Relaxed structures: GaAlPSb

Films of GaAlPSb with (010) faces were cut to different thicknesses. Each has the bulk's composition, and bare surfaces. Indices refer to the conventional cell of the ordered crystal (Cm). The in-plane lattice was held at the bulk's, and all atoms relaxed.

GaAlPSb (Cm), relaxed in HSE06:
{"group": "Cm", "cell": {"a": 15.183, "b": 4.094, "c": 7.099, "beta": 117.46}, "sites": [["Al", "2a", 0.2479, 0.5, 0.0654], ["Al", "2a", 0.4887, 0, 0.1329], ["Ga", "2a", 0.0107, 0, 0.6977], ["Ga", "2a", 0.2512, 0, 0.6016], ["P", "2a", 0.0674, 0.5, 0.9041], ["P", "2a", 0.3079, 0, 0.9739], ["Sb", "2a", 0.0584, 0, 0.3884], ["Sb", "2a", 0.3176, 0.5, 0.4859]]}

GaAlPSb (Cm), relaxed in PBEsol:
{"group": "Cm", "cell": {"a": 15.136, "b": 4.08, "c": 7.072, "beta": 117.42}, "sites": [["Al", "2a", 0.248, 0.5, 0.0652], ["Al", "2a", 0.4881, 0, 0.1318], ["Ga", "2a", 0.0112, 0, 0.6992], ["Ga", "2a", 0.2511, 0, 0.6012], ["P", "2a", 0.0676, 0.5, 0.9042], ["P", "2a", 0.3075, 0, 0.973], ["Sb", "2a", 0.0583, 0, 0.3887], ["Sb", "2a", 0.3181, 0.5, 0.4865]]}

GaAlPSb (Cm), relaxed in r2SCAN+rVV10:
{"group": "Cm", "cell": {"a": 15.147, "b": 4.078, "c": 7.072, "beta": 117.4}, "sites": [["Al", "2a", 0.2475, 0.5, 0.0646], ["Al", "2a", 0.4884, 0, 0.1327], ["Ga", "2a", 0.0107, 0, 0.6979], ["Ga", "2a", 0.2514, 0, 0.6017], ["P", "2a", 0.0673, 0.5, 0.9039], ["P", "2a", 0.3078, 0, 0.9735], ["Sb", "2a", 0.0588, 0, 0.3894], ["Sb", "2a", 0.3179, 0.5, 0.4861]]}

The (010) surface of GaAlPSb (Cm), 4.1 Å film, relaxed in HSE06:
16
Lattice="13.4731 0.002 0 -0.0527 7.0988 0 0 0 15.0403" pbc="T T F"
Sb 7.813 1.13 5.828
Sb 4.149 5.957 5.952
P 11.127 6.034 6.671
P 0.908 1.081 6.799
Ga 6.607 6.13 6.836
Al 3.19 0.938 7.199
Ga 10.003 0.853 7.224
Al 6.541 2.731 7.476
Al 13.251 6.281 7.565
Ga 3.24 4.402 7.816
Al 9.9 4.489 7.841
Ga 13.37 2.582 8.205
P 7.618 4.631 8.241
P 4.417 2.483 8.369
Sb 10.912 2.409 9.088
Sb 1.05 4.678 9.213

The (010) surface of GaAlPSb (Cm), 4.1 Å film, relaxed in PBEsol:
16
Lattice="13.4352 0.0001 0 -0.0535 7.0718 0 0 0 15.0403" pbc="T T F"
Sb 7.775 1.111 5.839
Sb 4.155 5.935 5.961
P 11.087 6.027 6.625
P 0.917 1.071 6.753
Ga 6.591 6.094 6.881
Al 3.19 0.938 7.221
Ga 9.962 0.855 7.23
Al 6.514 2.721 7.49
Al 13.205 6.257 7.55
Ga 3.218 4.391 7.811
Al 9.881 4.474 7.819
Ga 13.336 2.558 8.159
P 7.608 4.607 8.287
P 4.396 2.491 8.415
Sb 10.899 2.399 9.079
Sb 1.031 4.647 9.202

The (010) surface of GaAlPSb (Cm), 4.1 Å film, relaxed in r2SCAN:
16
Lattice="13.4834 0.0008 0 -0.0533 7.0949 0 0 0 15.0403" pbc="T T F"
Sb 7.815 1.122 5.838
Sb 4.157 5.951 5.963
P 11.133 6.036 6.676
P 0.912 1.082 6.804
Ga 6.611 6.123 6.842
Al 3.192 0.941 7.2
Ga 10.008 0.852 7.221
Al 6.545 2.729 7.483
Al 13.26 6.277 7.557
Ga 3.24 4.399 7.819
Al 9.907 4.489 7.841
Ga 13.379 2.576 8.199
P 7.627 4.629 8.236
P 4.418 2.488 8.364
Sb 10.925 2.404 9.077
Sb 1.047 4.669 9.202

The (010) surface of GaAlPSb (Cm), 6.1 Å film, relaxed in HSE06:
24
Lattice="13.4731 0.002 0 -0.0527 7.0988 0 0 0 17.0806" pbc="T T F"
Sb 7.516 1.431 6.129
Sb 4.217 5.568 6.152
P 0.957 1.207 6.443
P 10.923 5.982 6.447
Ga 9.953 0.909 6.834
Ga 6.626 6.186 6.912
Al 13.167 6.386 6.901
Al 3.18 0.748 6.956
Ga 0.247 2.079 8.54
P 4.238 2.229 8.54
Al 6.754 2.432 8.54
Sb 11.097 2.535 8.54
Ga 3.536 4.585 8.54
Sb 0.872 4.654 8.54
P 7.678 4.78 8.54
Al 10.169 5.08 8.54
Al 3.18 0.748 10.125
Ga 9.953 0.909 10.247
Ga 6.626 6.186 10.168
Al 13.167 6.386 10.18
P 0.957 1.207 10.637
P 10.923 5.982 10.634
Sb 4.217 5.568 10.928
Sb 7.516 1.431 10.951

The (010) surface of GaAlPSb (Cm), 6.1 Å film, relaxed in PBEsol:
24
Lattice="13.4352 0.0001 0 -0.0535 7.0718 0 0 0 17.0806" pbc="T T F"
Sb 7.485 1.427 6.128
Sb 4.215 5.518 6.153
P 0.964 1.211 6.431
P 10.874 5.976 6.434
Ga 9.91 0.919 6.867
Ga 6.607 6.164 6.936
Al 13.114 6.378 6.934
Al 3.176 0.717 6.978
Ga 0.265 2.027 8.54
P 4.231 2.219 8.54
Al 6.732 2.411 8.54
Sb 11.087 2.554 8.54
Sb 0.871 4.618 8.54
Ga 3.537 4.563 8.54
P 7.663 4.751 8.54
Al 10.136 5.102 8.54
Al 3.176 0.717 10.102
Ga 6.607 6.164 10.145
Al 13.114 6.378 10.146
Ga 9.91 0.919 10.214
P 0.964 1.211 10.649
P 10.874 5.976 10.647
Sb 4.215 5.518 10.928
Sb 7.485 1.427 10.953

The (010) surface of GaAlPSb (Cm), 6.1 Å film, relaxed in r2SCAN:
24
Lattice="13.4834 0.0008 0 -0.0533 7.0949 0 0 0 17.0806" pbc="T T F"
Sb 7.527 1.423 6.13
Sb 4.224 5.57 6.157
P 0.96 1.2 6.45
P 10.929 5.984 6.45
Ga 9.959 0.907 6.838
Ga 6.631 6.181 6.917
Al 13.176 6.375 6.899
Al 3.187 0.759 6.954
Ga 0.239 2.069 8.54
P 4.244 2.236 8.54
Al 6.755 2.434 8.54
Sb 11.103 2.533 8.54
Sb 0.873 4.64 8.54
Ga 3.533 4.583 8.54
P 7.681 4.778 8.54
Al 10.167 5.079 8.54
Al 3.187 0.759 10.126
Ga 9.959 0.907 10.243
Ga 6.631 6.181 10.164
Al 13.176 6.375 10.182
P 0.96 1.2 10.63
P 10.929 5.984 10.631
Sb 4.224 5.57 10.924
Sb 7.527 1.423 10.951

The (010) surface of GaAlPSb (Cm), 8.2 Å film, relaxed in HSE06:
32
Lattice="13.4731 0.002 0 -0.0527 7.0988 0 0 0 19.1209" pbc="T T F"
Sb 7.541 1.344 5.979
Sb 4.194 5.737 6.055
P 10.921 5.931 6.505
P 0.933 1.198 6.609
Ga 9.906 0.839 6.9
Ga 6.604 6.189 6.943
Al 3.161 0.794 7.12
Al 13.116 6.4 7.068
Al 6.717 2.46 8.293
Ga 3.441 4.628 8.323
P 4.247 2.372 8.531
P 7.673 4.715 8.461
Al 10.14 4.94 8.51
Ga 0.169 2.16 8.614
Sb 11.024 2.4 8.636
Sb 0.834 4.697 8.643
Sb 7.597 1.149 10.478
Ga 6.879 5.71 10.507
Sb 4.261 5.949 10.485
Al 3.43 1.39 10.611
P 10.957 5.923 10.59
P 0.963 1.165 10.66
Ga 10.204 1.08 10.798
Al -0.046 6.009 10.828
Al 9.871 4.344 12.001
Al 6.406 2.85 12.053
Ga 13.367 2.64 12.178
Ga 3.143 4.387 12.221
P 7.643 4.748 12.512
P 4.211 2.381 12.616
Sb 10.957 2.189 13.066
Sb 0.778 4.893 13.142

The (010) surface of GaAlPSb (Cm), 8.2 Å film, relaxed in PBEsol:
32
Lattice="13.4352 0.0001 0 -0.0535 7.0718 0 0 0 19.1209" pbc="T T F"
Sb 7.511 1.336 5.976
Sb 4.196 5.711 6.052
P 10.874 5.915 6.49
P 0.943 1.198 6.62
Ga 9.858 0.836 6.931
Ga 6.587 6.171 6.972
Al 13.059 6.392 7.106
Al 3.16 0.764 7.172
Al 6.701 2.443 8.296
Ga 3.431 4.615 8.312
P 4.243 2.378 8.544
P 7.66 4.689 8.461
Al 10.115 4.94 8.51
Ga 0.17 2.13 8.627
Sb 0.83 4.665 8.644
Sb 10.993 2.395 8.652
Sb 7.575 1.129 10.477
Ga 6.861 5.666 10.494
Sb 4.248 5.931 10.469
Al 3.424 1.404 10.611
P 10.934 5.914 10.577
P 0.969 1.153 10.66
Ga 10.175 1.079 10.808
Al -0.043 5.979 10.825
Al 9.851 4.3 11.949
Al 6.368 2.856 12.015
Ga 13.331 2.635 12.149
Ga 3.114 4.372 12.19
P 7.633 4.734 12.501
P 4.183 2.379 12.631
Sb 10.941 2.175 13.069
Sb 0.766 4.872 13.145

The (010) surface of GaAlPSb (Cm), 8.2 Å film, relaxed in r2SCAN:
32
Lattice="13.4834 0.0008 0 -0.0533 7.0949 0 0 0 19.1209" pbc="T T F"
Sb 7.55 1.335 5.986
Sb 4.201 5.731 6.07
P 10.929 5.931 6.51
P 0.935 1.199 6.615
Ga 9.917 0.836 6.896
Ga 6.611 6.18 6.945
Al 3.166 0.807 7.107
Al 13.129 6.392 7.057
Al 6.716 2.458 8.3
Ga 3.443 4.627 8.337
P 4.247 2.374 8.531
P 7.674 4.713 8.462
Al 10.139 4.937 8.51
Ga 0.165 2.158 8.614
Sb 11.034 2.398 8.623
Sb 0.837 4.69 8.634
Sb 7.605 1.143 10.487
Ga 6.88 5.706 10.507
Sb 4.265 5.945 10.497
Al 3.424 1.389 10.61
P 10.962 5.922 10.589
P 0.959 1.165 10.659
Ga 10.212 1.08 10.784
Al 13.431 6.006 10.821
Al 9.881 4.355 12.014
Al 6.414 2.844 12.064
Ga 13.379 2.633 12.176
Ga 3.148 4.383 12.224
P 7.65 4.746 12.506
P 4.214 2.383 12.611
Sb 10.97 2.184 13.051
Sb 0.782 4.882 13.135

The (010) surface of GaAlPSb (Cm), 10.2 Å film, relaxed in HSE06:
40
Lattice="13.4731 0.002 0 -0.0527 7.0988 0 0 0 21.1612" pbc="T T F"
Sb 7.475 1.375 6.06
Sb 4.221 5.671 6.112
P 10.872 5.962 6.514
P 0.94 1.188 6.556
Ga 9.878 0.881 6.863
Ga 6.589 6.205 7.036
Al 13.097 6.403 6.973
Al 3.147 0.74 7.111
Al 6.685 2.478 8.386
Ga 3.449 4.583 8.383
Sb 11.045 2.484 8.504
Sb 0.828 4.664 8.483
Al 10.109 4.99 8.546
Ga 0.174 2.141 8.57
P 4.222 2.312 8.557
P 7.657 4.736 8.569
P 0.963 1.125 10.581
Ga 10.172 1.139 10.581
Sb 7.559 1.24 10.581
Al 3.411 1.264 10.581
Sb 4.24 5.81 10.581
Ga 6.86 5.781 10.581
P 10.928 6.004 10.581
Al 13.378 6.031 10.581
Ga 0.174 2.141 12.591
P 4.222 2.312 12.604
P 7.657 4.736 12.592
Al 10.109 4.99 12.616
Sb 11.045 2.484 12.657
Sb 0.828 4.664 12.678
Al 6.685 2.478 12.775
Ga 3.449 4.583 12.778
Al 3.147 0.74 14.05
Ga 6.589 6.205 14.125
Al 13.097 6.403 14.188
Ga 9.878 0.881 14.299
P 0.94 1.188 14.605
P 10.872 5.962 14.647
Sb 4.221 5.671 15.049
Sb 7.475 1.375 15.101

The (010) surface of GaAlPSb (Cm), 10.2 Å film, relaxed in PBEsol:
40
Lattice="13.4352 0.0001 0 -0.0535 7.0718 0 0 0 21.1612" pbc="T T F"
Sb 7.444 1.367 6.062
Sb 4.224 5.635 6.122
P 10.82 5.944 6.511
P 0.946 1.189 6.563
Ga 9.831 0.879 6.9
Al 13.038 6.396 7.016
Ga 6.57 6.19 7.076
Al 3.14 0.707 7.157
Al 6.665 2.464 8.389
Ga 3.44 4.569 8.388
Sb 11.023 2.487 8.509
Sb 0.824 4.631 8.481
Ga 0.18 2.109 8.582
P 4.213 2.31 8.564
P 7.641 4.712 8.58
Al 10.08 4.991 8.555
P 0.971 1.109 10.581
Ga 10.144 1.147 10.581
Sb 7.539 1.23 10.581
Al 3.41 1.264 10.581
Sb 4.231 5.784 10.581
Ga 6.844 5.751 10.581
P 10.901 5.998 10.581
Al 13.342 5.998 10.581
Ga 0.18 2.109 12.579
P 4.213 2.31 12.597
P 7.641 4.712 12.581
Al 10.08 4.991 12.606
Sb 11.023 2.487 12.652
Sb 0.824 4.631 12.68
Al 6.665 2.464 12.772
Ga 3.44 4.569 12.773
Al 3.14 0.707 14.004
Ga 6.57 6.19 14.085
Al 13.038 6.396 14.145
Ga 9.831 0.879 14.261
P 0.946 1.189 14.598
P 10.82 5.944 14.651
Sb 4.224 5.635 15.039
Sb 7.444 1.367 15.099

The (010) surface of GaAlPSb (Cm), 10.2 Å film, relaxed in r2SCAN:
40
Lattice="13.4834 0.0008 0 -0.0533 7.0949 0 0 0 21.1612" pbc="T T F"
Sb 7.49 1.368 6.062
Sb 4.23 5.668 6.119
P 10.879 5.963 6.52
P 0.942 1.184 6.565
Ga 9.888 0.879 6.868
Ga 6.597 6.201 7.036
Al 13.108 6.391 6.969
Al 3.154 0.751 7.103
Al 6.687 2.479 8.387
Ga 3.45 4.581 8.387
Sb 11.053 2.481 8.505
Sb 0.832 4.653 8.48
Al 10.108 4.988 8.547
Ga 0.169 2.135 8.574
P 4.225 2.314 8.557
P 7.659 4.737 8.57
P 0.959 1.121 10.581
Ga 10.179 1.137 10.581
Sb 7.569 1.24 10.581
Al 3.407 1.266 10.581
Sb 4.243 5.806 10.581
Ga 6.86 5.781 10.581
P 10.933 6.002 10.581
Al 13.384 6.021 10.581
Ga 0.169 2.135 12.588
P 4.225 2.314 12.604
P 7.659 4.737 12.591
Al 10.108 4.988 12.614
Sb 11.053 2.481 12.657
Sb 0.832 4.653 12.681
Al 6.687 2.479 12.774
Ga 3.45 4.581 12.774
Al 3.154 0.751 14.058
Ga 6.597 6.201 14.125
Al 13.108 6.391 14.192
Ga 9.888 0.879 14.293
P 0.942 1.184 14.596
P 10.879 5.963 14.641
Sb 4.23 5.668 15.042
Sb 7.49 1.368 15.099

The (010) surface of GaAlPSb (Cm), 10.2 Å film, relaxed in r2SCAN+rVV10:
40
Lattice="13.4482 0.0003 0 -0.0535 7.0714 0 0 0 21.1612" pbc="T T F"
Sb 7.466 1.371 6.067
Sb 4.221 5.638 6.125
P 10.843 5.939 6.519
P 0.938 1.186 6.565
Ga 9.859 0.878 6.876
Ga 6.58 6.183 7.046
Al 13.071 6.369 6.97
Al 3.147 0.744 7.105
Al 6.668 2.472 8.391
Ga 3.442 4.565 8.394
Sb 11.027 2.474 8.511
Sb 0.83 4.637 8.485
Ga 0.172 2.124 8.579
P 4.215 2.304 8.561
P 7.64 4.721 8.576
Al 10.082 4.973 8.551
P 0.96 1.115 10.581
Ga 10.152 1.135 10.581
Sb 7.549 1.237 10.581
Al 3.401 1.26 10.581
Sb 4.235 5.785 10.581
Ga 6.845 5.762 10.581
P 10.905 5.983 10.581
Al 13.348 5.999 10.581
Ga 0.172 2.124 12.583
P 4.215 2.304 12.6
P 7.64 4.721 12.585
Al 10.082 4.973 12.61
Sb 11.027 2.474 12.65
Sb 0.83 4.637 12.676
Al 6.668 2.472 12.77
Ga 3.442 4.565 12.768
Al 3.147 0.744 14.056
Ga 6.58 6.183 14.116
Al 13.071 6.369 14.191
Ga 9.859 0.878 14.285
P 0.938 1.186 14.596
P 10.843 5.939 14.642
Sb 4.221 5.638 15.036
Sb 7.466 1.371 15.094
